EuPdCdIn (F-43m)

This crystal was built from EuPdCdZn (F-43m; itself made from EuAg2Cd by substitution) by replacing Zn by In.

How was it computed?
VASP relaxed the cell in PBEsol, with PBE PAW potentials (Pd, Cd, In_d, Eu), a 500 eV cutoff, Gaussian smearing of 0.1 eV. A copy was also relaxed with the machine-learned potential MACE-MPA-0.

Computing times, on virtual CPUs of a shared server
Method | k-points | One run
PBEsol (VASP) | 10×10×10 | 2.9 min on 2 CPUs
MACE-MPA-0 | n/a | under 1 s on 1 CPU
One run is the wall time to compute the 4-atom cell from scratch, at fixed geometry with those k-points, plus any analysis of its bands, orbitals and charges, which differs between methods.

A machine-learned potential finds that this structure, once disturbed, distorts and gains at least 138 meV per atom. The density of states is a broadened average over interpolated bands, and can be 20% or more from the value at the Fermi level itself. The orbitals' densities at the program's own Fermi level add up to more than the PBEsol density of states. Two such values in three are over 10% too low, and some by half. PBEsol: Without U the 4f levels lie too near the Fermi level. The Fermi velocity is from interpolated bands, which at times puts it 10 to 20% too low. The spins were started parallel, and another order may lie lower. A review of the runs doubts the density of states and mean Fermi velocity, as the average over energy may be centred away from the program's own Fermi level.

Where are the atoms?
The crystal is cubic (F-43m). Its primitive cell in JSON:
{"lattice_angstrom": [[0.0, 3.5108, 3.5108], [3.5108, 0.0, 3.5108], [3.5108, 3.5108, 0.0]], "species": ["In", "Pd", "Cd", "Eu"], "fractional": [[0.25, 0.25, 0.25], [0.75, 0.75, 0.75], [0.5, 0.5, 0.5], [0.0, 0.0, 0.0]]}

What does the calculation predict?
Formation energy (eV/atom): PBEsol gives −0.394, MACE-MPA-0 gives −0.383
Spin moment per atom (μB): PBEsol gives 1.72
Volume per atom (Å³): PBEsol gives 21.64, MACE-MPA-0 gives 23.64
Density of states at E_F (states/eV per atom): PBEsol gives 1.47
Mean Fermi velocity (10⁵ m/s): PBEsol gives 2.4

It has no band gap in PBEsol, and the states at the Fermi level are mainly Eu f.

What is known of its stability?
At 0 K, MACE-MPA-0 finds almost no stiffness against one strain.